Relaxed structures: K2MnH6

In K2MnH6, one Mn atom in 4 was replaced by Al, Re or Bi. All runs used one cell of 36 atoms, in which the atoms and the lattice relaxed.

K2MnH6 (Fm-3m), spin-polarized, relaxed in r2SCAN:
{"group": "Fm-3m", "cell": {"a": 8.139}, "sites": [["H", "24e", 0, 0, 0.2018], ["K", "8c", 0.25, 0.25, 0.25], ["Mn", "4a", 0, 0, 0]]}

Al substituting for Mn in K2MnH6 (Fm-3m), 1 in 4, spin-polarized, relaxed in r2SCAN:
{"group": "Pm-3m", "cell": {"a": 8.115}, "sites": [["Al", "1a", 0, 0, 0], ["H", "6e", 0, 0, 0.2136], ["H", "6f", 0.2023, 0.5, 0.5], ["H", "12h", 0, 0.2976, 0.5], ["K", "8g", 0.2495, 0.2495, 0.2495], ["Mn", "3c", 0, 0.5, 0.5]]}

Al substituting for Mn in K2MnH6 (Fm-3m), 1 in 4, spin-polarized, relaxed in PBEsol:
{"group": "Pm-3m", "cell": {"a": 8.044}, "sites": [["Al", "1a", 0, 0, 0], ["H", "6e", 0, 0, 0.2167], ["H", "6f", 0.2042, 0.5, 0.5], ["H", "12h", 0, 0.2957, 0.5], ["K", "8g", 0.2494, 0.2494, 0.2494], ["Mn", "3c", 0, 0.5, 0.5]]}

Re substituting for Mn in K2MnH6 (Fm-3m), 1 in 4, spin-polarized, relaxed in r2SCAN:
{"group": "C2", "cell": {"a": 11.283, "b": 12.107, "c": 8.268, "beta": 90.01}, "sites": [["H", "4c", 0, 0.5078, 0.3011], ["H", "4c", 0.0002, 0.107, 0.3764], ["H", "4c", 0.0002, 0.9504, 0.3018], ["H", "4c", 0.0871, 0.8822, 0.5002], ["H", "4c", 0.1021, 0.4097, 0.5001], ["H", "4c", 0.1046, 0.601, 0.5], ["H", "4c", 0.1403, 0.1651, 0], ["H", "4c", 0.1414, 0.8445, 0], ["H", "4c", 0.1543, 0.6523, 0], ["H", "4c", 0.1557, 0.3585, 0.9999], ["H", "4c", 0.2488, 0.2543, 0.8012], ["H", "4c", 0.2489, 0.2543, 0.1988], ["K", "4c", 0, 0.2842, 0.7623], ["K", "4c", 0, 0.7397, 0.2515], ["K", "4c", 0.2377, 0.0034, 0.7577], ["K", "4c", 0.2377, 0.0035, 0.2424], ["Mn", "2b", 0, 0.5066, 0.5], ["Mn", "4c", 0.25, 0.7544, 0], ["Re", "2b", 0, 0.9933, 0.5]]}

Re substituting for Mn in K2MnH6 (Fm-3m), 1 in 4, spin-polarized, relaxed in PBEsol:
{"group": "C2", "cell": {"a": 11.176, "b": 12.024, "c": 8.206, "beta": 90.01}, "sites": [["H", "4c", 0, 0.5081, 0.2995], ["H", "4c", 0.0001, 0.9492, 0.2998], ["H", "4c", 0.0003, 0.1066, 0.3757], ["H", "4c", 0.0864, 0.879, 0.5002], ["H", "4c", 0.1011, 0.4084, 0.5], ["H", "4c", 0.1074, 0.6011, 0.5], ["H", "4c", 0.1373, 0.1675, 0], ["H", "4c", 0.1412, 0.8469, 0], ["H", "4c", 0.1535, 0.6499, 0], ["H", "4c", 0.1558, 0.3584, 0], ["H", "4c", 0.2482, 0.2567, 0.7998], ["H", "4c", 0.2482, 0.2567, 0.2002], ["K", "4c", 0, 0.2845, 0.2383], ["K", "4c", 0, 0.7382, 0.25], ["K", "4c", 0.2382, 0.0036, 0.7579], ["K", "4c", 0.2382, 0.0036, 0.242], ["Mn", "2b", 0, 0.5075, 0.5], ["Mn", "4c", 0.249, 0.7542, 0], ["Re", "2b", 0, 0.992, 0.5]]}

Bi substituting for Mn in K2MnH6 (Fm-3m), 1 in 4, spin-polarized, relaxed in r2SCAN:
{"group": "Pm-3m", "cell": {"a": 8.238}, "sites": [["Bi", "1a", 0, 0, 0], ["H", "6e", 0, 0, 0.2463], ["H", "6f", 0.1998, 0.5, 0.5], ["H", "12h", 0, 0.3007, 0.5], ["K", "8g", 0.2552, 0.2552, 0.2552], ["Mn", "3c", 0, 0.5, 0.5]]}

Bi substituting for Mn in K2MnH6 (Fm-3m), 1 in 4, spin-polarized, relaxed in PBEsol:
{"group": "Pm-3m", "cell": {"a": 8.143}, "sites": [["Bi", "1a", 0, 0, 0], ["H", "6e", 0, 0, 0.2485], ["H", "6f", 0.2021, 0.5, 0.5], ["H", "12h", 0, 0.2982, 0.5], ["K", "8g", 0.2559, 0.2559, 0.2559], ["Mn", "3c", 0, 0.5, 0.5]]}
